Relaxed structures: Sc4RhPt2Pd

In Sc4RhPt2Pd, one Pt atom in 8 was replaced by Al, Ni or Zn. All runs used one cell of 32 atoms, in which the atoms and the lattice relaxed.

Sc4RhPt2Pd (R-3m), relaxed in BEEF-vdW (VASP):
{"group": "R-3m", "cell": {"a": 4.662, "c": 22.846}, "sites": [["Pd", "3b", 0, 0, 0.5], ["Pt", "6c", 0, 0, 0.2501], ["Rh", "3a", 0, 0, 0], ["Sc", "6c", 0, 0, 0.1234], ["Sc", "6c", 0, 0, 0.3737]]}

Sc4RhPt2Pd (R-3m), relaxed in HSE06 (our DFT code):
{"group": "R-3m", "cell": {"a": 4.62, "c": 22.663}, "sites": [["Pd", "3b", 0, 0, 0.5], ["Pt", "6c", 0, 0, 0.2507], ["Rh", "3a", 0, 0, 0], ["Sc", "6c", 0, 0, 0.1235], ["Sc", "6c", 0, 0, 0.3739]]}

Al substituting for Pt in Sc4RhPt2Pd (R-3m), 1 in 8, relaxed in r2SCAN (our DFT code):
{"group": "R3m", "cell": {"a": 9.259, "c": 22.702}, "sites": [["Al", "3a", 0, 0, 0.7527], ["Pd", "3a", 0, 0, 0.5021], ["Pd", "9b", 0.0183, 0.5091, 0.4956], ["Pt", "3a", 0, 0, 0.2512], ["Pt", "9b", 0.0023, 0.5011, 0.7498], ["Pt", "9b", 0.0035, 0.5017, 0.2509], ["Rh", "3a", 0, 0, 0.0008], ["Rh", "9b", 0.1673, 0.3346, 0.3338], ["Sc", "3a", 0, 0, 0.125], ["Sc", "3a", 0, 0, 0.3737], ["Sc", "3a", 0, 0, 0.6253], ["Sc", "3a", 0, 0, 0.8799], ["Sc", "9b", 0.0037, 0.5019, 0.8765], ["Sc", "9b", 0.0088, 0.5044, 0.1243], ["Sc", "9b", 0.1673, 0.3346, 0.959], ["Sc", "9b", 0.1688, 0.3376, 0.7064]]}

Al substituting for Pt in Sc4RhPt2Pd (R-3m), 1 in 8, relaxed in PBEsol (our DFT code):
{"group": "R3m", "cell": {"a": 9.189, "c": 22.522}, "sites": [["Al", "3a", 0, 0, 0.2474], ["Pd", "3a", 0, 0, 0.4979], ["Pd", "9b", 0.1742, 0.3484, 0.8369], ["Pt", "3a", 0, 0, 0.749], ["Pt", "9b", 0.1677, 0.3354, 0.5837], ["Pt", "9b", 0.1682, 0.3365, 0.0826], ["Rh", "3a", 0, 0, 0.9992], ["Rh", "9b", 0.0008, 0.5004, 0.9997], ["Sc", "3a", 0, 0, 0.1202], ["Sc", "3a", 0, 0, 0.3748], ["Sc", "3a", 0, 0, 0.6263], ["Sc", "3a", 0, 0, 0.8751], ["Sc", "9b", 0.0011, 0.5006, 0.3743], ["Sc", "9b", 0.0043, 0.5022, 0.6269], ["Sc", "9b", 0.1683, 0.3367, 0.4569], ["Sc", "9b", 0.1709, 0.3418, 0.209]]}

Al substituting for Pt in Sc4RhPt2Pd (R-3m), 1 in 8, relaxed in BEEF-vdW (VASP):
{"group": "R3m", "cell": {"a": 9.341, "c": 22.89}, "sites": [["Al", "3a", 0, 0, 0.7517], ["Pd", "3a", 0, 0, 0.501], ["Pd", "9b", 0.0138, 0.5069, 0.4968], ["Pt", "3a", 0, 0, 0.2505], ["Pt", "9b", 0.0016, 0.5008, 0.75], ["Pt", "9b", 0.0024, 0.5012, 0.2506], ["Rh", "3a", 0, 0, 0.0005], ["Rh", "9b", 0.168, 0.3359, 0.3341], ["Sc", "3a", 0, 0, 0.1245], ["Sc", "3a", 0, 0, 0.3733], ["Sc", "3a", 0, 0, 0.6251], ["Sc", "3a", 0, 0, 0.8792], ["Sc", "9b", 0.0028, 0.5014, 0.8767], ["Sc", "9b", 0.0072, 0.5036, 0.1241], ["Sc", "9b", 0.1672, 0.3344, 0.9594], ["Sc", "9b", 0.1686, 0.3372, 0.7064]]}

Al substituting for Pt in Sc4RhPt2Pd (R-3m), 1 in 8, relaxed in HSE06 (our DFT code):
{"group": "R3m", "cell": {"a": 9.261, "c": 22.726}, "sites": [["Al", "3a", 0, 0, 0.2478], ["Pd", "3a", 0, 0, 0.4982], ["Pd", "9b", 0.1736, 0.3473, 0.8372], ["Pt", "3a", 0, 0, 0.7485], ["Pt", "9b", 0.1672, 0.3345, 0.5841], ["Pt", "9b", 0.1681, 0.3361, 0.0818], ["Rh", "3a", 0, 0, 0.9996], ["Rh", "9b", 0.0008, 0.5004, 0.9997], ["Sc", "3a", 0, 0, 0.1206], ["Sc", "3a", 0, 0, 0.3747], ["Sc", "3a", 0, 0, 0.6265], ["Sc", "3a", 0, 0, 0.8755], ["Sc", "9b", 0.0013, 0.5006, 0.3743], ["Sc", "9b", 0.004, 0.502, 0.6268], ["Sc", "9b", 0.1682, 0.3365, 0.4567], ["Sc", "9b", 0.1706, 0.3413, 0.2091]]}

Ni substituting for Pt in Sc4RhPt2Pd (R-3m), 1 in 8, relaxed in r2SCAN (our DFT code):
{"group": "R3m", "cell": {"a": 9.218, "c": 22.594}, "sites": [["Ni", "3a", 0, 0, 0.7472], ["Pd", "3a", 0, 0, 0.4993], ["Pd", "9b", 0.0002, 0.5001, 0.5003], ["Pt", "3a", 0, 0, 0.2501], ["Pt", "9b", 0.1667, 0.3334, 0.0833], ["Pt", "9b", 0.1668, 0.3337, 0.5837], ["Rh", "3a", 0, 0, 0.9998], ["Rh", "9b", 0.1672, 0.3343, 0.3337], ["Sc", "3a", 0, 0, 0.1232], ["Sc", "3a", 0, 0, 0.3742], ["Sc", "3a", 0, 0, 0.6275], ["Sc", "3a", 0, 0, 0.8752], ["Sc", "9b", 0.001, 0.5005, 0.6264], ["Sc", "9b", 0.0036, 0.5018, 0.3744], ["Sc", "9b", 0.1674, 0.3347, 0.2096], ["Sc", "9b", 0.1688, 0.3377, 0.4565]]}

Ni substituting for Pt in Sc4RhPt2Pd (R-3m), 1 in 8, relaxed in PBEsol (our DFT code):
{"group": "R3m", "cell": {"a": 9.149, "c": 22.42}, "sites": [["Ni", "3a", 0, 0, 0.7473], ["Pd", "3a", 0, 0, 0.4991], ["Pd", "9b", 0.1672, 0.3344, 0.8339], ["Pt", "3a", 0, 0, 0.2499], ["Pt", "9b", 0.1668, 0.3337, 0.0833], ["Pt", "9b", 0.1669, 0.3339, 0.5836], ["Rh", "3a", 0, 0, 0.9997], ["Rh", "9b", 0.167, 0.3339, 0.3336], ["Sc", "3a", 0, 0, 0.1231], ["Sc", "3a", 0, 0, 0.3741], ["Sc", "3a", 0, 0, 0.6275], ["Sc", "3a", 0, 0, 0.875], ["Sc", "9b", 0.001, 0.5005, 0.6264], ["Sc", "9b", 0.0037, 0.5019, 0.3744], ["Sc", "9b", 0.1675, 0.335, 0.2096], ["Sc", "9b", 0.169, 0.338, 0.4565]]}

Ni substituting for Pt in Sc4RhPt2Pd (R-3m), 1 in 8, relaxed in BEEF-vdW (VASP):
{"group": "R3m", "cell": {"a": 9.303, "c": 22.797}, "sites": [["Ni", "3a", 0, 0, 0.7481], ["Pd", "3a", 0, 0, 0.4995], ["Pd", "9b", 0.0004, 0.5002, 0.5001], ["Pt", "3a", 0, 0, 0.25], ["Pt", "9b", 0.1667, 0.3334, 0.0834], ["Pt", "9b", 0.1667, 0.3335, 0.5835], ["Rh", "3a", 0, 0, 0.9998], ["Rh", "9b", 0.1671, 0.3341, 0.3336], ["Sc", "3a", 0, 0, 0.123], ["Sc", "3a", 0, 0, 0.374], ["Sc", "3a", 0, 0, 0.6278], ["Sc", "3a", 0, 0, 0.8754], ["Sc", "9b", 0.001, 0.5005, 0.6265], ["Sc", "9b", 0.0037, 0.5018, 0.3742], ["Sc", "9b", 0.1673, 0.3346, 0.2098], ["Sc", "9b", 0.1688, 0.3376, 0.4563]]}

Ni substituting for Pt in Sc4RhPt2Pd (R-3m), 1 in 8, relaxed in HSE06 (our DFT code):
{"group": "R3m", "cell": {"a": 9.22, "c": 22.621}, "sites": [["Ni", "3a", 0, 0, 0.2546], ["Pd", "3a", 0, 0, 0.501], ["Pd", "9b", 0.0013, 0.5006, 0.499], ["Pt", "3a", 0, 0, 0.7496], ["Pt", "9b", 0.0002, 0.5001, 0.2505], ["Pt", "9b", 0.0007, 0.5003, 0.7494], ["Rh", "3a", 0, 0, 0.0001], ["Rh", "9b", 0.0007, 0.5003, 0.9997], ["Sc", "3a", 0, 0, 0.1243], ["Sc", "3a", 0, 0, 0.3726], ["Sc", "3a", 0, 0, 0.6259], ["Sc", "3a", 0, 0, 0.8768], ["Sc", "9b", 0.0014, 0.5007, 0.1237], ["Sc", "9b", 0.0043, 0.5021, 0.877], ["Sc", "9b", 0.167, 0.334, 0.7068], ["Sc", "9b", 0.1684, 0.3369, 0.959]]}

Zn substituting for Pt in Sc4RhPt2Pd (R-3m), 1 in 8, relaxed in r2SCAN (our DFT code):
{"group": "R3m", "cell": {"a": 9.247, "c": 22.661}, "sites": [["Pd", "3a", 0, 0, 0.5], ["Pd", "9b", 0.0009, 0.5004, 0.4994], ["Pt", "3a", 0, 0, 0.2501], ["Pt", "9b", 0.0005, 0.5002, 0.2506], ["Pt", "9b", 0.1668, 0.3336, 0.083], ["Rh", "3a", 0, 0, 0.9999], ["Rh", "9b", 0.1668, 0.3337, 0.3334], ["Sc", "3a", 0, 0, 0.1237], ["Sc", "3a", 0, 0, 0.3735], ["Sc", "3a", 0, 0, 0.6256], ["Sc", "3a", 0, 0, 0.8774], ["Sc", "9b", 0.0005, 0.5002, 0.8765], ["Sc", "9b", 0.0029, 0.5014, 0.124], ["Sc", "9b", 0.1669, 0.3338, 0.9594], ["Sc", "9b", 0.1675, 0.3351, 0.7069], ["Zn", "3a", 0, 0, 0.7504]]}

Zn substituting for Pt in Sc4RhPt2Pd (R-3m), 1 in 8, relaxed in PBEsol (our DFT code):
{"group": "R3m", "cell": {"a": 9.178, "c": 22.484}, "sites": [["Pd", "3a", 0, 0, 0.5], ["Pd", "9b", 0.1667, 0.3335, 0.8337], ["Pt", "3a", 0, 0, 0.7501], ["Pt", "9b", 0.0003, 0.5002, 0.2503], ["Pt", "9b", 0.1669, 0.3338, 0.0828], ["Rh", "3a", 0, 0, 0.0002], ["Rh", "9b", 0.1668, 0.3335, 0.3334], ["Sc", "3a", 0, 0, 0.1226], ["Sc", "3a", 0, 0, 0.3743], ["Sc", "3a", 0, 0, 0.6265], ["Sc", "3a", 0, 0, 0.8764], ["Sc", "9b", 0.0005, 0.5002, 0.374], ["Sc", "9b", 0.0017, 0.5008, 0.6264], ["Sc", "9b", 0.1668, 0.3336, 0.4569], ["Sc", "9b", 0.168, 0.3361, 0.2094], ["Zn", "3a", 0, 0, 0.2493]]}

Zn substituting for Pt in Sc4RhPt2Pd (R-3m), 1 in 8, relaxed in BEEF-vdW (VASP):
{"group": "R3m", "cell": {"a": 9.333, "c": 22.866}, "sites": [["Pd", "3a", 0, 0, 0.5], ["Pd", "9b", 0.0022, 0.5011, 0.4992], ["Pt", "3a", 0, 0, 0.2499], ["Pt", "9b", 0, 0.5, 0.7498], ["Pt", "9b", 0.0009, 0.5004, 0.2504], ["Rh", "3a", 0, 0, 0], ["Rh", "9b", 0.1667, 0.3335, 0.3333], ["Sc", "3a", 0, 0, 0.1236], ["Sc", "3a", 0, 0, 0.3733], ["Sc", "3a", 0, 0, 0.6259], ["Sc", "3a", 0, 0, 0.8779], ["Sc", "9b", 0.0007, 0.5004, 0.8766], ["Sc", "9b", 0.0033, 0.5017, 0.1237], ["Sc", "9b", 0.167, 0.334, 0.9595], ["Sc", "9b", 0.1675, 0.335, 0.7067], ["Zn", "3a", 0, 0, 0.7513]]}

Zn substituting for Pt in Sc4RhPt2Pd (R-3m), 1 in 8, relaxed in HSE06 (our DFT code):
{"group": "R3m", "cell": {"a": 9.252, "c": 22.691}, "sites": [["Pd", "3a", 0, 0, 0.4998], ["Pd", "9b", 0.1682, 0.3364, 0.8334], ["Pt", "3a", 0, 0, 0.2505], ["Pt", "9b", 0.0001, 0.5001, 0.251], ["Pt", "9b", 0.1672, 0.3344, 0.0824], ["Rh", "3a", 0, 0, 0.9997], ["Rh", "9b", 0.1667, 0.3334, 0.3333], ["Sc", "3a", 0, 0, 0.1235], ["Sc", "3a", 0, 0, 0.3733], ["Sc", "3a", 0, 0, 0.6255], ["Sc", "3a", 0, 0, 0.8774], ["Sc", "9b", 0.0005, 0.5003, 0.8766], ["Sc", "9b", 0.0029, 0.5014, 0.1239], ["Sc", "9b", 0.1671, 0.3342, 0.9593], ["Sc", "9b", 0.1677, 0.3355, 0.7069], ["Zn", "3a", 0, 0, 0.7496]]}
